Relaxed structures: YAgSe2

In YAgSe2, a fraction x of the Se atoms was replaced by Te. Every composition used one cell of 8 atoms with 4 of these sites, and the atoms and the lattice relaxed.

YAgSe2 (P-421m), relaxed in r2SCAN+D3(BJ)-ATM (our DFT code):
{"group": "P-42_1m", "cell": {"a": 6.75, "c": 4.255}, "sites": [["Ag", "2a", 0, 0, 0], ["Se", "4e", 0.202, 0.702, 0.2787], ["Y", "2c", 0, 0.5, 0.7864]]}

YAgSe2 (P-421m), relaxed in optB88-vdW (SIESTA):
{"group": "P-42_1m", "cell": {"a": 6.811, "c": 4.281}, "sites": [["Ag", "2a", 0, 0, 0], ["Se", "4e", 0.2023, 0.7023, 0.2887], ["Y", "2c", 0, 0.5, 0.7973]]}

Y2Ag2TeSe3 (Cm), relaxed in PBEsol (our DFT code):
{"group": "Cm", "cell": {"a": 9.691, "b": 9.301, "c": 4.368, "beta": 91.04}, "sites": [["Ag", "4b", 0.2487, 0.2492, 0.0166], ["Se", "2a", 0.2036, 0.5, 0.7163], ["Se", "4b", 0.0002, 0.2012, 0.2841], ["Te", "2a", 0.2945, 0, 0.6881], ["Y", "2a", 0.0137, 0.5, 0.1921], ["Y", "2a", 0.4904, 0.5, 0.8022]]}

YAgTeSe (Cmm2), relaxed in optB88-vdW (SIESTA):
{"group": "Cmm2", "cell": {"a": 9.479, "b": 10.4, "c": 4.422}, "sites": [["Ag", "4c", 0.25, 0.25, 0.9573], ["Se", "4d", 0.1999, 0.5, 0.7229], ["Te", "4e", 0, 0.207, 0.3077], ["Y", "2a", 0, 0, 0.8163], ["Y", "2b", 0, 0.5, 0.208]]}

Y2Ag2Te3Se (Cm), relaxed in PBEsol (our DFT code):
{"group": "Cm", "cell": {"a": 9.513, "b": 9.924, "c": 4.569, "beta": 90.56}, "sites": [["Ag", "4b", 0.2452, 0.2473, 0.9864], ["Se", "2a", 0.2028, 0.5, 0.7167], ["Te", "2a", 0.3013, 0, 0.7016], ["Te", "4b", 0.4963, 0.2953, 0.3009], ["Y", "2a", 0.0206, 0.5, 0.1919], ["Y", "2a", 0.4922, 0.5, 0.815]]}

YAgTe2 (P-421m), relaxed in optB88-vdW (SIESTA):
{"group": "P-42_1m", "cell": {"a": 7.172, "c": 4.674}, "sites": [["Ag", "2a", 0, 0, 0], ["Te", "4e", 0.2027, 0.7027, 0.2949], ["Y", "2c", 0, 0.5, 0.8112]]}
